Tetragonal Pd2CuAl from first principles

Pd2CuAl was modelled from Pt2CuAl (I4/mmm) by replacing Pt by Pd.

Our DFT code relaxed the cell in r2SCAN, with our DFT code's soft PAW datasets, plane waves to 500 eV, Gaussian smearing of 0.1 eV. A copy was also relaxed with the hybrid HSE06 (our DFT code).

Computing times, on virtual CPUs of a shared AMD EPYC server
Method | k-points | One run
r2SCAN (our DFT code) | 13×13×13 | 71 s on 1 CPU
r2SCAN (VASP) | 13×13×13 | not given
r2SCAN+rVV10 (our DFT code) | 13×13×13 | 49 s on 1 CPU
HSE06 (our DFT code) | 11×11×11 | 97 s on 8 CPUs
One run is the wall time to compute the 4-atom cell from scratch, at fixed geometry with those k-points, plus any analysis of its bands, orbitals and charges, which differs between methods.

The plasma energy is the unscreened one, from the bands' slopes on the Fermi surface, which was sampled on a fine grid of its own, and not on the k-mesh. It is not the plasmon's energy, which is shifted by transitions between bands. Among metals that have been measured, Drude fits to optical data mostly come within 10% of such values for simple and noble metals. They are up to about 40% lower for transition metals and their compounds, and lower still for strongly correlated ones. The mean over directions is a root mean square. The product ρλ of resistivity and mean free path follows from the Fermi surface alone, which was sampled on a fine grid of its own, and not on the k-mesh. It assumes one mean free path λ for all electrons, and gives neither ρ nor λ by itself. The smaller it is, the less resistivity a thin film's or wire's surfaces add. As a guide to real films it is rough: among metals that have been measured, fits to resistivity against thickness match it for some, and are larger for most, at times tenfold. The mean over directions is a harmonic one, and can be far from the value in any one direction: here the values in the basal plane and along c differ by a factor of up to 2.0. HSE06 tends to make a metal's bands too wide and its moments too large, so a GGA is often nearer to measurement.

{"space_group": "I4/mmm (No. 139)", "abc_angstrom": [4.022, 4.022, 6.712], "angles": [90, 90, 90], "sites": [["Al", "2b", 0, 0, 0.5], ["Cu", "2a", 0, 0, 0], ["Pd", "4d", 0, 0.5, 0.25]]}

Property | Method and value
Formation energy (eV/atom) | r2SCAN gives −0.646, HSE06 gives −0.786
Volume per atom (Å³) | r2SCAN gives 13.57, HSE06 gives 13.67
Drude plasma energy (mean over directions), in eV | r2SCAN gives 7.14
Resistivity times mean free path, ρλ (mean over directions), in 10⁻¹⁶ Ω m² | r2SCAN gives 10.50

It has no band gap in r2SCAN. It has none in HSE06 either. The force field EAM has no result, as it relaxes the crystal to another structure.

At 0 K, r2SCAN finds no imaginary vibration at the zone centre.